Relaxed structures: Sn12GaGe17C6

A second Ga atom was put on Ge sites at different distances from the first, in Ga-doped Sn2Ge3C. All runs used one cell of 36 atoms, in which the atoms and the lattice relaxed.

Sn12GaGe17C6 (Cm), relaxed in r2SCAN:
{"group": "Cm", "cell": {"a": 13.243, "b": 11.711, "c": 11.374, "beta": 116.0}, "sites": [["C", "2a", 0.1727, 0, 0.9685], ["C", "2a", 0.1754, 0, 0.4697], ["C", "4b", 0.1762, 0.3331, 0.4709], ["C", "4b", 0.1766, 0.3326, 0.9687], ["Ga", "2a", 0.4918, 0, 0.1354], ["Ge", "2a", 0.3105, 0, 0.1381], ["Ge", "2a", 0.3114, 0, 0.6406], ["Ge", "2a", 0.3288, 0.5, 0.2788], ["Ge", "2a", 0.3292, 0.5, 0.7771], ["Ge", "2a", 0.4936, 0, 0.6306], ["Ge", "4b", 0.3116, 0.333, 0.1408], ["Ge", "4b", 0.3117, 0.3327, 0.6408], ["Ge", "4b", 0.3285, 0.1655, 0.2777], ["Ge", "4b", 0.3312, 0.1666, 0.7793], ["Ge", "4b", 0.4939, 0.3309, 0.1311], ["Ge", "4b", 0.4939, 0.3331, 0.6306], ["Sn", "2a", 0.0175, 0, 0.9941], ["Sn", "2a", 0.0187, 0, 0.4946], ["Sn", "2a", 0.1679, 0.5, 0.3595], ["Sn", "2a", 0.1712, 0.5, 0.86], ["Sn", "4b", 0.0189, 0.3335, 0.4946], ["Sn", "4b", 0.0209, 0.3386, 0.995], ["Sn", "4b", 0.1711, 0.1673, 0.3619], ["Sn", "4b", 0.1711, 0.1662, 0.8603]]}

Sn12GaGe17C6 (Cm), relaxed in PBEsol:
{"group": "Cm", "cell": {"a": 13.221, "b": 11.652, "c": 11.364, "beta": 116.02}, "sites": [["C", "2a", 0.1724, 0, 0.9679], ["C", "2a", 0.1751, 0, 0.4689], ["C", "4b", 0.1761, 0.3331, 0.4703], ["C", "4b", 0.1766, 0.3327, 0.9682], ["Ga", "2a", 0.4918, 0, 0.1364], ["Ge", "2a", 0.3097, 0, 0.1373], ["Ge", "2a", 0.3105, 0, 0.6401], ["Ge", "2a", 0.3287, 0.5, 0.279], ["Ge", "2a", 0.3294, 0.5, 0.7774], ["Ge", "2a", 0.4934, 0, 0.6313], ["Ge", "4b", 0.3111, 0.3325, 0.6404], ["Ge", "4b", 0.3114, 0.333, 0.1403], ["Ge", "4b", 0.3284, 0.1654, 0.2779], ["Ge", "4b", 0.3314, 0.1665, 0.78], ["Ge", "4b", 0.4938, 0.3329, 0.6311], ["Ge", "4b", 0.4939, 0.3303, 0.1311], ["Sn", "2a", 0.0179, 0, 0.9943], ["Sn", "2a", 0.0191, 0, 0.4942], ["Sn", "2a", 0.1682, 0.5, 0.3601], ["Sn", "2a", 0.1716, 0.5, 0.8605], ["Sn", "4b", 0.0193, 0.3338, 0.494], ["Sn", "4b", 0.0217, 0.3395, 0.9951], ["Sn", "4b", 0.171, 0.1673, 0.3621], ["Sn", "4b", 0.1712, 0.1662, 0.8608]]}

Sn6GaGe8C3 (Cm), close pair, relaxed in r2SCAN:
{"group": "Cm", "cell": {"a": 13.286, "b": 11.558, "c": 11.468, "beta": 116.01}, "sites": [["C", "2a", 0.1676, 0, 0.9625], ["C", "2a", 0.1761, 0, 0.4699], ["C", "4b", 0.1765, 0.3336, 0.4722], ["C", "4b", 0.1783, 0.3324, 0.9695], ["Ga", "2a", 0.3038, 0, 0.1319], ["Ga", "2a", 0.488, 0, 0.1425], ["Ge", "2a", 0.3113, 0, 0.6399], ["Ge", "2a", 0.3284, 0.5, 0.777], ["Ge", "2a", 0.3302, 0.5, 0.279], ["Ge", "2a", 0.4939, 0, 0.6327], ["Ge", "4b", 0.3115, 0.3325, 0.6408], ["Ge", "4b", 0.3122, 0.3316, 0.1419], ["Ge", "4b", 0.3288, 0.1624, 0.2773], ["Ge", "4b", 0.3311, 0.166, 0.7802], ["Ge", "4b", 0.4938, 0.3322, 0.6316], ["Ge", "4b", 0.4948, 0.3287, 0.1336], ["Sn", "2a", 0.0163, 0, 0.9916], ["Sn", "2a", 0.0193, 0, 0.4929], ["Sn", "2a", 0.17, 0.5, 0.3601], ["Sn", "2a", 0.1724, 0.5, 0.8604], ["Sn", "4b", 0.0176, 0.3337, 0.4913], ["Sn", "4b", 0.0224, 0.3429, 0.9938], ["Sn", "4b", 0.1704, 0.1651, 0.8597], ["Sn", "4b", 0.1739, 0.1683, 0.3629]]}

Sn6GaGe8C3 (Cm), close pair, relaxed in PBEsol:
{"group": "Cm", "cell": {"a": 13.262, "b": 11.49, "c": 11.458, "beta": 115.98}, "sites": [["C", "2a", 0.1665, 0, 0.9609], ["C", "2a", 0.176, 0, 0.4693], ["C", "4b", 0.1767, 0.3335, 0.4718], ["C", "4b", 0.1784, 0.3324, 0.9692], ["Ga", "2a", 0.3017, 0, 0.1297], ["Ga", "2a", 0.4876, 0, 0.145], ["Ge", "2a", 0.3105, 0, 0.6393], ["Ge", "2a", 0.3284, 0.5, 0.7771], ["Ge", "2a", 0.3304, 0.5, 0.2791], ["Ge", "2a", 0.4939, 0, 0.6336], ["Ge", "4b", 0.3111, 0.3321, 0.6403], ["Ge", "4b", 0.3119, 0.3313, 0.1414], ["Ge", "4b", 0.329, 0.1615, 0.2773], ["Ge", "4b", 0.3315, 0.1659, 0.7812], ["Ge", "4b", 0.4937, 0.3318, 0.6318], ["Ge", "4b", 0.495, 0.328, 0.134], ["Sn", "2a", 0.0161, 0, 0.9915], ["Sn", "2a", 0.0197, 0, 0.4926], ["Sn", "2a", 0.1709, 0.5, 0.361], ["Sn", "2a", 0.1727, 0.5, 0.861], ["Sn", "4b", 0.0182, 0.3341, 0.4907], ["Sn", "4b", 0.0232, 0.3444, 0.9943], ["Sn", "4b", 0.1702, 0.1656, 0.8597], ["Sn", "4b", 0.1741, 0.1682, 0.3632]]}

Sn6GaGe8C3 (P1), middle pair, relaxed in r2SCAN:
36
Lattice="-6.6386 -5.7836 0.068 -6.6356 5.7802 0.0673 4.9307 0.002 -10.3612" pbc="T T T"
Ge -2.436 -3.81 -8.875
Ge 1.718 -1.959 -8.891
Ge 1.74 1.933 -8.882
Ge -2.458 3.833 -8.913
Ge -4.933 0.02 -8.85
Ga -2.526 -0.024 -8.844
Ge 1.292 -0.012 -7.463
Ge -5.352 -1.904 -7.403
Ga -5.351 1.91 -7.403
Sn -1.231 -0.001 -6.579
Sn -7.847 -1.937 -6.494
Sn -7.797 1.935 -6.468
C -1.701 -1.92 -5.419
C -8.346 -0.01 -5.372
C -1.669 1.928 -5.421
Sn -3.884 1.923 -5.255
Sn -3.896 -1.905 -5.189
Sn -10.538 -0.02 -5.12
Ge -4.894 -3.85 -3.748
Ge -0.732 -1.931 -3.693
Ge -4.911 0.035 -3.745
Ge -0.715 1.935 -3.697
Ge -4.904 3.814 -3.747
Ge -7.376 -0.004 -3.636
Ge -1.169 0.005 -2.276
Ge -7.802 -1.929 -2.194
Ge -7.792 1.923 -2.189
Sn -3.672 0.004 -1.418
Sn -10.323 -1.927 -1.344
Sn -10.306 1.92 -1.339
C -4.132 -1.919 -0.299
C -4.136 1.931 -0.275
C -10.823 -0.013 -0.233
Sn -6.321 -1.866 -0.016
Sn -6.328 1.849 0.008
Sn -13.002 0.011 0.062

Sn6GaGe8C3 (P1), middle pair, relaxed in PBEsol:
36
Lattice="-6.6279 -5.7503 0.0692 -6.625 5.7471 0.0686 4.9247 0.0017 -10.3578" pbc="T T T"
Ge -2.428 -3.78 -8.864
Ge 1.713 -1.953 -8.896
Ge -4.933 0.024 -8.856
Ge 1.738 1.922 -8.884
Ge -2.453 3.806 -8.905
Ga -2.527 -0.029 -8.823
Ge 1.294 -0.015 -7.46
Ge -5.341 -1.889 -7.398
Ga -5.348 1.898 -7.396
Sn -1.222 -0.002 -6.569
Sn -7.832 -1.925 -6.488
Sn -7.786 1.924 -6.456
C -1.696 -1.908 -5.42
C -8.332 -0.01 -5.373
C -1.661 1.917 -5.426
Sn -3.865 1.909 -5.265
Sn -3.882 -1.888 -5.191
Sn -10.514 -0.024 -5.118
Ge -4.887 -3.825 -3.744
Ge -0.734 -1.922 -3.695
Ge -4.908 0.042 -3.736
Ge -0.717 1.925 -3.701
Ge -4.897 3.782 -3.74
Ge -7.371 -0.003 -3.639
Ge -1.165 0.006 -2.272
Ge -7.791 -1.917 -2.185
Ge -7.779 1.91 -2.177
Sn -3.665 0.006 -1.414
Sn -10.31 -1.918 -1.337
Sn -10.292 1.909 -1.334
C -4.123 -1.908 -0.305
C -4.127 1.919 -0.277
C -10.808 -0.011 -0.239
Sn -6.302 -1.845 -0.015
Sn -6.309 1.826 0.014
Sn -12.978 0.013 0.066

Sn6GaGe8C3 (P1), far pair, relaxed in r2SCAN:
36
Lattice="-6.6412 -5.7784 0.0662 -6.6421 5.7794 0.0663 4.9319 -0.0004 -10.3527" pbc="T T T"
Ge -2.485 -3.804 -8.893
Ge 1.736 -1.918 -8.856
Ga 1.696 1.93 -8.924
Ge -2.442 3.808 -8.902
Ge -4.919 -0.015 -8.815
Ga -2.503 0 -8.835
Ge -5.359 -1.951 -7.391
Ge 1.292 0.035 -7.448
Ge -5.352 1.913 -7.381
Sn -1.214 -0.008 -6.57
Sn -7.835 -1.926 -6.486
Sn -7.85 1.937 -6.505
C -1.695 -1.931 -5.425
C -8.345 0.005 -5.379
C -1.681 1.928 -5.423
Sn -3.9 -1.919 -5.205
Sn -3.882 1.922 -5.187
Sn -10.546 -0.001 -5.134
Ge -4.904 -3.846 -3.737
Ge -0.733 -1.932 -3.697
Ge -4.914 -0.008 -3.744
Ge -0.724 1.934 -3.691
Ge -4.908 3.855 -3.746
Ge -7.381 0 -3.641
Ge -1.162 0.001 -2.268
Ge -7.801 -1.922 -2.187
Ge -7.817 1.923 -2.204
Sn -3.668 0.013 -1.416
Sn -10.327 -1.932 -1.342
Sn -10.32 1.92 -1.327
C -4.122 -1.921 -0.274
C -4.172 1.928 -0.339
C -10.821 -0.009 -0.206
Sn -6.312 -1.874 -0.001
Sn -6.334 1.85 -0.036
Sn -13.002 0.026 0.078

Sn6GaGe8C3 (P1), far pair, relaxed in PBEsol:
36
Lattice="-6.6302 -5.7456 0.0661 -6.6309 5.7464 0.0663 4.9236 -0.0004 -10.3489" pbc="T T T"
Ge -2.49 -3.774 -8.881
Ge 1.731 -1.904 -8.858
Ga 1.685 1.918 -8.94
Ge -2.436 3.778 -8.896
Ge -4.918 -0.018 -8.819
Ga -2.504 0 -8.816
Ge -5.349 -1.949 -7.387
Ge 1.293 0.044 -7.444
Ge -5.343 1.902 -7.377
Sn -1.207 -0.007 -6.559
Sn -7.823 -1.916 -6.481
Sn -7.837 1.926 -6.498
C -1.689 -1.919 -5.428
C -8.33 0.005 -5.383
C -1.676 1.916 -5.426
Sn -3.884 -1.907 -5.209
Sn -3.867 1.908 -5.19
Sn -10.52 0.001 -5.135
Ge -4.897 -3.821 -3.729
Ge -0.735 -1.921 -3.7
Ge -4.911 -0.01 -3.738
Ge -0.726 1.925 -3.694
Ge -4.902 3.832 -3.742
Ge -7.376 -0.002 -3.647
Ge -1.156 0.002 -2.261
Ge -7.788 -1.91 -2.177
Ge -7.807 1.91 -2.198
Sn -3.66 0.009 -1.416
Sn -10.313 -1.918 -1.34
Sn -10.306 1.91 -1.32
C -4.166 1.916 -0.35
C -4.112 -1.908 -0.277
C -10.804 -0.009 -0.21
Sn -6.293 -1.855 0.002
Sn -6.319 1.826 -0.038
Sn -12.977 0.03 0.083
